Relaxed structures: Bi4Sb2Te9

In Bi4Sb2Te9, one Sb atom in 4 was replaced by Sc, Ge or Sn. All runs used one cell of 30 atoms, in which the atoms and the lattice relaxed.

Bi4Sb2Te9 (P-1), relaxed in r2SCAN+rVV10:
{"group": "P-1", "cell": {"a": 4.352, "b": 10.765, "c": 11.541, "alpha": 81.28, "beta": 79.14, "gamma": 78.35}, "sites": [["Bi", "2i", 0.1359, 0.1955, 0.5333], ["Bi", "2i", 0.1961, 0.8069, 0.8004], ["Sb", "2i", 0.4699, 0.1905, 0.8702], ["Te", "1a", 0, 0, 0], ["Te", "2i", 0.049, 0.6483, 0.253], ["Te", "2i", 0.2907, 0.3548, 0.0647], ["Te", "2i", 0.3334, 0.9996, 0.3336], ["Te", "2i", 0.3818, 0.6386, 0.5969]]}

Bi4Sb2Te9 (P-1), relaxed in rVV10:
{"group": "P-1", "cell": {"a": 4.453, "b": 10.675, "c": 11.794, "alpha": 80.99, "beta": 79.17, "gamma": 77.97}, "sites": [["Bi", "2i", 0.1335, 0.2004, 0.5327], ["Bi", "2i", 0.1984, 0.8024, 0.8008], ["Sb", "2i", 0.4672, 0.1964, 0.8692], ["Te", "1a", 0, 0, 0], ["Te", "2i", 0.0532, 0.6384, 0.2549], ["Te", "2i", 0.2858, 0.3636, 0.0651], ["Te", "2i", 0.3335, 0.9995, 0.3339], ["Te", "2i", 0.3859, 0.6299, 0.5981]]}

Sc substituting for Sb in Bi4Sb2Te9 (P-1), 1 in 4, relaxed in r2SCAN+rVV10:
30
Lattice="-0.0013 -8.6979 -0.0023 10.5378 -2.1729 0.0233 1.3418 2.1776 11.2153" pbc="T T T"
Te 3.723 -2.174 0.648
Te 3.859 -6.523 0.72
Sb 8.776 -4.362 1.443
Sb 8.633 -8.688 1.526
Bi 2.319 -4.332 2.217
Bi 2.335 -0.015 2.228
Te 7.183 -6.519 2.854
Te 7.187 -2.173 2.874
Te 0.458 -2.17 3.739
Te 10.976 -8.697 3.754
Te 4.355 -4.354 4.515
Te 4.369 0.01 4.532
Bi 9.099 -2.167 5.236
Bi 9.149 -6.524 5.267
Bi 2.782 -6.518 5.986
Bi 2.815 -2.175 5.995
Te 7.538 -8.692 6.723
Te 7.533 -4.347 6.705
Te 0.899 -4.34 7.48
Te 0.977 -0.003 7.564
Te 4.614 -6.6 8.424
Te 4.624 -2.095 8.44
Bi 9.573 -8.692 8.998
Bi 9.547 -4.345 8.99
Sb 3.254 -4.355 9.723
Sc 2.991 0.005 9.776
Te 8.033 -6.528 10.503
Te 8.053 -2.161 10.524
Te 1.386 -2.079 11.16
Te 1.402 2.085 11.169

Sc substituting for Sb in Bi4Sb2Te9 (P-1), 1 in 4, relaxed in rVV10:
30
Lattice="-0.0013 -8.8848 -0.0027 10.4473 -2.2197 0.0645 1.3737 2.2249 11.4498" pbc="T T T"
Te 3.758 -2.22 0.644
Te 3.918 -6.663 0.752
Sb 8.645 -4.455 1.524
Sb 8.531 -8.877 1.594
Bi 2.354 -4.425 2.266
Bi 2.365 -0.014 2.274
Te 7.042 -6.663 2.958
Te 7.048 -2.218 2.978
Te 0.47 -2.217 3.822
Te 10.903 -8.883 3.874
Te 4.428 -4.445 4.613
Te 4.439 0.007 4.621
Bi 9.037 -6.66 5.421
Bi 8.993 -2.216 5.389
Bi 2.838 -6.662 6.119
Bi 2.867 -2.217 6.125
Te 7.406 -8.879 6.9
Te 7.403 -4.439 6.885
Te 0.926 -4.434 7.631
Te 1.012 -0.003 7.734
Te 4.691 -6.766 8.61
Te 4.7 -2.114 8.625
Bi 9.475 -8.877 9.22
Bi 9.447 -4.441 9.217
Sb 3.317 -4.446 9.926
Sc 3.035 0.006 9.98
Te 7.919 -6.67 10.754
Te 7.932 -2.205 10.768
Te 1.433 -2.115 11.383
Te 1.444 2.123 11.389

Ge substituting for Sb in Bi4Sb2Te9 (P-1), 1 in 4, relaxed in r2SCAN+rVV10:
30
Lattice="-0.0423 -8.6168 0.0187 10.5162 -2.106 0.0566 1.3823 2.1367 11.1948" pbc="T T T"
Te 3.784 -2.17 0.645
Te 3.799 -6.485 0.714
Sb 8.759 -8.576 1.489
Sb 8.64 -4.253 1.549
Bi 2.298 -4.305 2.217
Bi 2.303 -0.031 2.203
Te 7.107 -6.412 2.91
Te 7.149 -2.095 2.904
Te 10.932 -8.572 3.813
Te 10.944 -4.272 3.8
Te 4.365 -4.334 4.511
Te 4.387 -0.04 4.476
Bi 9.023 -6.411 5.29
Bi 9.11 -2.104 5.311
Bi 2.799 -6.498 6.009
Bi 2.802 -2.16 6.001
Te 7.45 -8.561 6.778
Te 7.473 -4.238 6.784
Te 0.897 -4.324 7.464
Te 0.921 -0.009 7.481
Te 4.691 -6.556 8.408
Te 4.696 -2.111 8.403
Bi 9.538 -8.577 9.036
Bi 9.564 -4.26 9.03
Sb 3.166 -4.314 9.745
Ge 3.306 0.001 9.726
Te 8.049 -6.413 10.569
Te 8.033 -2.105 10.55
Te 1.368 -2.162 11.19
Te 11.895 0 11.229

Ge substituting for Sb in Bi4Sb2Te9 (P-1), 1 in 4, relaxed in rVV10:
30
Lattice="-0.0372 -8.8109 0.0239 10.4643 -2.1594 0.0897 1.4066 2.1776 11.4462" pbc="T T T"
Te 3.85 -2.218 0.684
Te 3.872 -6.63 0.755
Sb 8.661 -8.775 1.565
Sb 8.557 -4.355 1.612
Bi 2.34 -4.4 2.273
Bi 2.343 -0.031 2.259
Te 7 -6.563 3.016
Te 7.037 -2.148 3.011
Te 10.89 -8.774 3.932
Te 10.904 -4.377 3.919
Te 4.432 -4.434 4.619
Te 4.452 -0.042 4.586
Bi 8.961 -6.566 5.442
Bi 9.038 -2.163 5.458
Bi 2.848 -2.212 6.139
Bi 2.846 -6.642 6.152
Te 7.365 -8.763 6.962
Te 7.383 -4.346 6.961
Te 0.918 -4.425 7.635
Te 0.939 -0.015 7.649
Te 4.78 -6.706 8.592
Te 4.786 -2.172 8.583
Bi 9.479 -8.784 9.272
Bi 9.497 -4.37 9.261
Ge 3.352 -0.007 9.948
Sb 3.248 -4.416 9.961
Te 7.956 -6.574 10.819
Te 7.943 -2.165 10.8
Te 1.389 -2.22 11.447
Te 11.865 -0.013 11.517

Sn substituting for Sb in Bi4Sb2Te9 (P-1), 1 in 4, relaxed in r2SCAN+rVV10:
30
Lattice="-0.0063 -8.6891 -0.0065 10.5228 -2.1653 0.0278 1.3476 2.1817 11.2358" pbc="T T T"
Te 10.517 -2.166 0.03
Te 3.83 -6.519 0.717
Te 3.83 -2.168 0.752
Sb 8.7 -8.68 1.483
Sb 8.689 -4.337 1.485
Bi 2.315 -4.336 2.233
Bi 2.315 -0.004 2.246
Te 7.14 -6.501 2.869
Te 7.145 -2.176 2.867
Te 10.945 -8.677 3.777
Te 10.964 -4.338 3.774
Te 4.367 -4.344 4.519
Te 4.364 0.009 4.528
Bi 9.075 -6.502 5.261
Bi 9.084 -2.162 5.268
Bi 2.787 -6.507 5.995
Bi 2.794 -2.173 5.993
Te 7.503 -8.68 6.736
Te 7.49 -4.328 6.743
Te 0.898 -4.335 7.477
Te 0.9 0.004 7.488
Te 4.713 -6.505 8.377
Te 4.715 -2.164 8.382
Bi 9.56 -8.676 9.013
Bi 9.553 -4.332 9.013
Sb 3.21 -4.335 9.745
Sn 3.15 0.011 9.786
Te 8.039 -6.504 10.534
Te 8.036 -2.157 10.537
Te 11.859 -4.331 11.259

Sn substituting for Sb in Bi4Sb2Te9 (P-1), 1 in 4, relaxed in rVV10:
30
Lattice="-0.0119 -8.8881 -0.0022 10.4451 -2.2082 0.0734 1.386 2.2266 11.4886" pbc="T T T"
Te 10.42 -6.665 0.081
Te 10.429 -2.202 0.085
Te 3.888 -6.67 0.753
Te 3.901 -2.221 0.793
Sb 8.584 -8.877 1.563
Sb 8.562 -4.429 1.572
Bi 2.353 -4.436 2.287
Bi 2.354 -0.005 2.299
Te 6.999 -6.641 2.995
Te 7.011 -2.218 2.992
Te 10.876 -8.871 3.908
Te 10.897 -4.432 3.904
Te 4.431 -4.449 4.629
Te 4.433 0.004 4.636
Bi 8.978 -6.644 5.421
Bi 8.999 -2.205 5.429
Bi 2.832 -6.66 6.138
Bi 2.838 -2.227 6.132
Te 7.388 -8.866 6.929
Te 7.38 -4.419 6.937
Te 0.923 -4.438 7.648
Te 11.36 -2.206 7.723
Te 4.809 -6.651 8.556
Te 4.813 -2.236 8.556
Bi 9.475 -8.872 9.259
Bi 9.476 -4.426 9.261
Sb 3.278 -4.437 9.964
Sn 3.242 0.006 10.004
Te 7.934 -6.649 10.8
Te 7.933 -2.201 10.8
